Orthorhombic Ti2NbTaSi8 from first principles

Ti2NbTaSi8 was modelled from Ti2NbVSi8 (Pmm2; itself made from TiSi2 by substitution) by replacing V by Ta.

The geometry is from PBE (VASP, 500 eV cutoff) under symmetry constraints. Values from the machine-learned potential PET-OMat-S follow a separate relaxation.

Computing times, on virtual CPUs of a shared server
Method | k-points | One run
PBE (VASP) | 10×9×3 | 2.3 min on 4 CPUs
revTPSS (VASP) | 10×9×3 | 21 min on 6 CPUs
PET-OMat-S | n/a | under 1 s on 1 CPU
One run is the wall time to compute the 12-atom cell from scratch, at fixed geometry with those k-points, plus any analysis of its bands, orbitals and charges, which differs between methods.

The density of states is a broadened average over interpolated bands, and can be 20% or more from the value at the Fermi level itself.

{"space_group": "Pmm2 (No. 25)", "abc_angstrom": [3.55, 3.586, 13.872], "angles": [90, 90, 90], "sites": [["Si", "1c", 0.5, 0, 0.058], ["Si", "1d", 0.5, 0.5, 0.9424], ["Si", "1c", 0.5, 0, 0.7573], ["Si", "1d", 0.5, 0.5, 0.2428], ["Si", "1a", 0, 0, 0.5587], ["Si", "1b", 0, 0.5, 0.4407], ["Si", "1a", 0, 0, 0.2419], ["Si", "1b", 0, 0.5, 0.7578], ["Ti", "1a", 0, 0, 0.899], ["Ti", "1b", 0, 0.5, 0.1009], ["Ta", "1d", 0.5, 0.5, 0.6122], ["Nb", "1c", 0.5, 0, 0.3883]]}

Formation energy (eV/atom): PBE gives −0.450, PET-OMat-S gives −0.459
Volume per atom (Å³): PBE gives 14.72, PET-OMat-S gives 14.73
Bulk modulus (GPa): PET-OMat-S gives 143
Density of states within 0.4 eV of E_F (states/eV per atom): PBE gives 0.38

It has no band gap in PBE.

At 0 K, PET-OMat-S finds no imaginary vibration in a supercell of 48 atoms.